Relaxed structures: MgCdS2

In MgCdS2, every Cd atom was replaced by Zn or Hg. Each began in the structure of MgCdS2, and the atoms and the lattice relaxed within its symmetry.

MgCdS2 (R3m), relaxed in N12 (VASP):
{"group": "R3m", "cell": {"a": 4.042, "c": 19.751}, "sites": [["Cd", "3a", 0, 0, 0.4979], ["Mg", "3a", 0, 0, 0.9997], ["S", "3a", 0, 0, 0.3703], ["S", "3a", 0, 0, 0.8775]]}

MgCdS2 (R3m), relaxed in WC (GPAW):
{"group": "R3m", "cell": {"a": 4.063, "c": 19.806}, "sites": [["Cd", "3a", 0, 0, 0.4981], ["Mg", "3a", 0, 0, 0], ["S", "3a", 0, 0, 0.3709], ["S", "3a", 0, 0, 0.8765]]}

MgCdS2 (R3m), relaxed in r2SCAN+rVV10 (VASP):
{"group": "R3m", "cell": {"a": 4.066, "c": 19.899}, "sites": [["Cd", "3a", 0, 0, 0.4977], ["Mg", "3a", 0, 0, 0.9999], ["S", "3a", 0, 0, 0.3702], ["S", "3a", 0, 0, 0.8776]]}

MgCdS2 (R3m), relaxed in PBEsol+D3(BJ) (SIESTA):
{"group": "R3m", "cell": {"a": 4.049, "c": 19.688}, "sites": [["Cd", "3a", 0, 0, 0.5019], ["Mg", "3a", 0, 0, 0.9998], ["S", "3a", 0, 0, 0.1235], ["S", "3a", 0, 0, 0.6293]]}

MgZnS2 (R3m), relaxed in N12 (VASP):
{"group": "R3m", "cell": {"a": 3.868, "c": 18.986}, "sites": [["Mg", "3a", 0, 0, 0.9991], ["S", "3a", 0, 0, 0.3764], ["S", "3a", 0, 0, 0.8714], ["Zn", "3a", 0, 0, 0.4985]]}

MgZnS2 (R3m), relaxed in WC (GPAW):
{"group": "R3m", "cell": {"a": 3.885, "c": 19.134}, "sites": [["Mg", "3a", 0, 0, 0.0013], ["S", "3a", 0, 0, 0.1295], ["S", "3a", 0, 0, 0.6225], ["Zn", "3a", 0, 0, 0.5013]]}

MgZnS2 (R3m), relaxed in r2SCAN+rVV10 (VASP):
{"group": "R3m", "cell": {"a": 3.888, "c": 19.113}, "sites": [["Mg", "3a", 0, 0, 0.9989], ["S", "3a", 0, 0, 0.3769], ["S", "3a", 0, 0, 0.8711], ["Zn", "3a", 0, 0, 0.4986]]}

MgZnS2 (R3m), relaxed in PBEsol+D3(BJ) (SIESTA):
{"group": "R3m", "cell": {"a": 3.879, "c": 19.099}, "sites": [["Mg", "3a", 0, 0, 0.9985], ["S", "3a", 0, 0, 0.3773], ["S", "3a", 0, 0, 0.8708], ["Zn", "3a", 0, 0, 0.4988]]}

MgHgS2 (R3m), relaxed in N12 (VASP):
{"group": "R3m", "cell": {"a": 4.076, "c": 19.779}, "sites": [["Hg", "3a", 0, 0, 0.4974], ["Mg", "3a", 0, 0, 0.0008], ["S", "3a", 0, 0, 0.3688], ["S", "3a", 0, 0, 0.8784]]}

MgHgS2 (R3m), relaxed in WC (GPAW):
{"group": "R3m", "cell": {"a": 4.102, "c": 19.815}, "sites": [["Hg", "3a", 0, 0, 0.4978], ["Mg", "3a", 0, 0, 0.001], ["S", "3a", 0, 0, 0.3692], ["S", "3a", 0, 0, 0.8774]]}

MgHgS2 (R3m), relaxed in r2SCAN+rVV10 (VASP):
{"group": "R3m", "cell": {"a": 4.093, "c": 19.877}, "sites": [["Hg", "3a", 0, 0, 0.5027], ["Mg", "3a", 0, 0, 0.9991], ["S", "3a", 0, 0, 0.1217], ["S", "3a", 0, 0, 0.6311]]}

MgHgS2 (R3m), relaxed in PBEsol+D3(BJ) (SIESTA):
{"group": "R3m", "cell": {"a": 4.094, "c": 19.487}, "sites": [["Hg", "3a", 0, 0, 0.5013], ["Mg", "3a", 0, 0, 0.9983], ["S", "3a", 0, 0, 0.1234], ["S", "3a", 0, 0, 0.6316]]}

MgHgS2 (R3m), held on the lattice of MgCdS2, relaxed in r2SCAN (our DFT code):
{"group": "R3m", "cell": {"a": 4.082, "c": 19.97}, "sites": [["Hg", "3a", 0, 0, 0.4971], ["Mg", "3a", 0, 0, 0.0006], ["S", "3a", 0, 0, 0.3694], ["S", "3a", 0, 0, 0.8783]]}

MgHgS2 (R3m), held on the lattice of MgCdS2, relaxed in PBEsol (VASP):
{"group": "R3m", "cell": {"a": 4.065, "c": 19.822}, "sites": [["Hg", "3a", 0, 0, 0.4974], ["Mg", "3a", 0, 0, 0.0008], ["S", "3a", 0, 0, 0.3696], ["S", "3a", 0, 0, 0.8777]]}

MgHgS2 (R3m), held on the lattice of MgCdS2, relaxed in N12 (VASP):
{"group": "R3m", "cell": {"a": 4.042, "c": 19.75}, "sites": [["Hg", "3a", 0, 0, 0.497], ["Mg", "3a", 0, 0, 0.0007], ["S", "3a", 0, 0, 0.3689], ["S", "3a", 0, 0, 0.8788]]}

MgHgS2 (R3m), held on the lattice of MgCdS2, relaxed in WC (GPAW):
{"group": "R3m", "cell": {"a": 4.063, "c": 19.806}, "sites": [["Hg", "3a", 0, 0, 0.4973], ["Mg", "3a", 0, 0, 0.0009], ["S", "3a", 0, 0, 0.3694], ["S", "3a", 0, 0, 0.8779]]}

MgHgS2 (R3m), held on the lattice of MgCdS2, relaxed in r2SCAN+rVV10 (VASP):
{"group": "R3m", "cell": {"a": 4.066, "c": 19.899}, "sites": [["Hg", "3a", 0, 0, 0.4969], ["Mg", "3a", 0, 0, 0.0008], ["S", "3a", 0, 0, 0.3691], ["S", "3a", 0, 0, 0.8787]]}

MgHgS2 (R3m), held on the lattice of MgCdS2, relaxed in PBEsol+D3(BJ) (SIESTA):
{"group": "R3m", "cell": {"a": 4.049, "c": 19.691}, "sites": [["Hg", "3a", 0, 0, 0.4977], ["Mg", "3a", 0, 0, 0.0009], ["S", "3a", 0, 0, 0.3694], ["S", "3a", 0, 0, 0.8775]]}
